Relaxed structures: GaAlBAs3

Biaxial strain was applied to GaAlBAs3 in the (0001) plane. Positive strain is tensile. Indices refer to the conventional cell of the ordered crystal (P3m1). The atoms and the rest of the lattice relaxed, so that the only stress is the imposed one.

GaAlBAs3 (P3m1), relaxed in PBE (our DFT code):
{"group": "P3m1", "cell": {"a": 3.84, "c": 9.556}, "sites": [["Al", "1b", "1/3", "2/3", 0.6771], ["As", "1a", 0, 0, 0.7759], ["As", "1b", "1/3", "2/3", 0.4198], ["As", "1c", "2/3", "1/3", 0.062], ["B", "1a", 0, 0, 0.9943], ["Ga", "1c", "2/3", "1/3", 0.3209]]}

GaAlBAs3 (P3m1), relaxed in LDA (GPAW):
{"group": "P3m1", "cell": {"a": 3.768, "c": 9.415}, "sites": [["Al", "1b", "1/3", "2/3", 0.6766], ["As", "1a", 0, 0, 0.7768], ["As", "1b", "1/3", "2/3", 0.4198], ["As", "1c", "2/3", "1/3", 0.0617], ["B", "1a", 0, 0, 0.9954], ["Ga", "1c", "2/3", "1/3", 0.3197]]}

GaAlBAs3 (P3m1), -0.8% biaxial strain in the (0001) plane, relaxed in PBE (our DFT code):
{"group": "P3m1", "cell": {"a": 3.809, "c": 9.586}, "sites": [["Al", "1b", "1/3", "2/3", 0.6766], ["As", "1a", 0, 0, 0.7767], ["As", "1b", "1/3", "2/3", 0.4203], ["As", "1c", "2/3", "1/3", 0.062], ["B", "1a", 0, 0, 0.9944], ["Ga", "1c", "2/3", "1/3", 0.3199]]}

GaAlBAs3 (P3m1), -0.8% biaxial strain in the (0001) plane, relaxed in LDA (GPAW):
{"group": "P3m1", "cell": {"a": 3.739, "c": 9.449}, "sites": [["Al", "1b", "1/3", "2/3", 0.676], ["As", "1a", 0, 0, 0.7776], ["As", "1b", "1/3", "2/3", 0.4204], ["As", "1c", "2/3", "1/3", 0.0617], ["B", "1a", 0, 0, 0.9955], ["Ga", "1c", "2/3", "1/3", 0.3187]]}

GaAlBAs3 (P3m1), +0.8% biaxial strain in the (0001) plane, relaxed in PBE (our DFT code):
{"group": "P3m1", "cell": {"a": 3.87, "c": 9.526}, "sites": [["Al", "1b", "1/3", "2/3", 0.6777], ["As", "1a", 0, 0, 0.7751], ["As", "1b", "1/3", "2/3", 0.4194], ["As", "1c", "2/3", "1/3", 0.0619], ["B", "1a", 0, 0, 0.9941], ["Ga", "1c", "2/3", "1/3", 0.3218]]}

GaAlBAs3 (P3m1), +0.8% biaxial strain in the (0001) plane, relaxed in LDA (GPAW):
{"group": "P3m1", "cell": {"a": 3.799, "c": 9.381}, "sites": [["Al", "1b", "1/3", "2/3", 0.6772], ["As", "1a", 0, 0, 0.7759], ["As", "1b", "1/3", "2/3", 0.4192], ["As", "1c", "2/3", "1/3", 0.0617], ["B", "1a", 0, 0, 0.9953], ["Ga", "1c", "2/3", "1/3", 0.3207]]}

GaAlBAs3 (P3m1), +1.6% biaxial strain in the (0001) plane, relaxed in PBE (our DFT code):
{"group": "P3m1", "cell": {"a": 3.901, "c": 9.496}, "sites": [["Al", "1b", "1/3", "2/3", 0.6783], ["As", "1a", 0, 0, 0.7743], ["As", "1b", "1/3", "2/3", 0.4189], ["As", "1c", "2/3", "1/3", 0.0619], ["B", "1a", 0, 0, 0.994], ["Ga", "1c", "2/3", "1/3", 0.3226]]}

GaAlBAs3 (P3m1), +1.6% biaxial strain in the (0001) plane, relaxed in LDA (GPAW):
{"group": "P3m1", "cell": {"a": 3.829, "c": 9.348}, "sites": [["Al", "1b", "1/3", "2/3", 0.6778], ["As", "1a", 0, 0, 0.775], ["As", "1b", "1/3", "2/3", 0.4187], ["As", "1c", "2/3", "1/3", 0.0616], ["B", "1a", 0, 0, 0.9952], ["Ga", "1c", "2/3", "1/3", 0.3216]]}

GaAlBAs3 (P3m1), +1.6% biaxial strain in the (0001) plane, relaxed in r2SCAN (our DFT code):
{"group": "P3m1", "cell": {"a": 3.868, "c": 9.405}, "sites": [["Al", "1b", "1/3", "2/3", 0.6778], ["As", "1a", 0, 0, 0.7735], ["As", "1b", "1/3", "2/3", 0.4182], ["As", "1c", "2/3", "1/3", 0.0632], ["B", "1a", 0, 0, 0.9944], ["Ga", "1c", "2/3", "1/3", 0.3229]]}

GaAlBAs3 (P3m1), +1.6% biaxial strain in the (0001) plane, other dimensions held, relaxed in PBE (our DFT code):
{"group": "P3m1", "cell": {"a": 3.901, "c": 9.556}, "sites": [["Al", "1b", "1/3", "2/3", 0.6781], ["As", "1a", 0, 0, 0.7747], ["As", "1b", "1/3", "2/3", 0.4192], ["As", "1c", "2/3", "1/3", 0.0619], ["B", "1a", 0, 0, 0.9937], ["Ga", "1c", "2/3", "1/3", 0.3224]]}

GaAlBAs3 (P3m1), +1.6% biaxial strain in the (0001) plane, other dimensions held, relaxed in LDA (GPAW):
{"group": "P3m1", "cell": {"a": 3.829, "c": 9.413}, "sites": [["Al", "1b", "1/3", "2/3", 0.6776], ["As", "1a", 0, 0, 0.7755], ["As", "1b", "1/3", "2/3", 0.419], ["As", "1c", "2/3", "1/3", 0.0618], ["B", "1a", 0, 0, 0.9948], ["Ga", "1c", "2/3", "1/3", 0.3213]]}
